Tetragonal Li4Ti2SiGeO10 from first principles

Li4Ti2SiGeO10 was derived from Li2TiGeO5 (P4/nmm) by replacing 50% of the Ge by Si in an ordered pattern.

How was it computed?
Structure relaxed by PBEsol in the program VASP. Also run on that structure: r2SCAN (GPAW). Relaxed separately: PBE+U (Quantum ESPRESSO; U = 3 eV on Ti 3d with atomic projectors) and the machine-learned potential MACE-MPA-0.

Computing times, on virtual CPUs of a shared server
Method | k-points | One run
PBEsol (VASP) | 3×3×5 | not given
PBE+U (Quantum ESPRESSO) | 3×3×5 | 2 min on 2 CPUs
r2SCAN (GPAW) | 3×3×5 | not given
MACE-MPA-0 | n/a | under 1 s on 1 CPU
One run is the wall time to compute the 18-atom cell from scratch, at fixed geometry with those k-points, plus any analysis of its bands, orbitals and charges, which differs between methods.

Where are the atoms?
data_Li4Ti2SiGeO10
_symmetry_space_group_name_H-M 'P-4m2'
_symmetry_Int_Tables_number 115
_cell_length_a 6.517
_cell_length_b 6.517
_cell_length_c 4.41
_cell_angle_alpha 90
_cell_angle_beta 90
_cell_angle_gamma 90
loop_
_atom_site_label
_atom_site_fract_x
_atom_site_fract_y
_atom_site_fract_z
Li1 0.2555 0.2555 0.5
O1 0.2952 0.5 0.2171
O2 0.5 0 0.2846
O3 0 0.2152 0.238
Ti1 0 0.5 0.1033
Si1 0.5 0.5 0
Ge1 0 0 0

Li has 4 O at 2.04 Å; Ti has 5 O at 1.71 to 1.99 Å; Si has 4 O at 1.64 Å.

What does the calculation predict?
Band gap (eV): PBEsol gives 3.46, PBE+U gives 3.69, r2SCAN gives 3.99
Formation energy (eV/atom): PBEsol gives −2.615, MACE-MPA-0 gives −2.671
Volume per atom (Å³): PBEsol gives 10.41, PBE+U gives 10.87, MACE-MPA-0 gives 10.90
Mean electronic permittivity: PBEsol gives 3.68

In PBEsol the gap is indirect; the valence edge is mainly O p; the conduction edge is mainly Ti d. The force field rigid-ion Morse has no result, as it relaxes the crystal to another structure.

What is known of its stability?
At 0 K, PBEsol finds it unstable, with imaginary vibration at the zone centre (down to 53i cm⁻¹).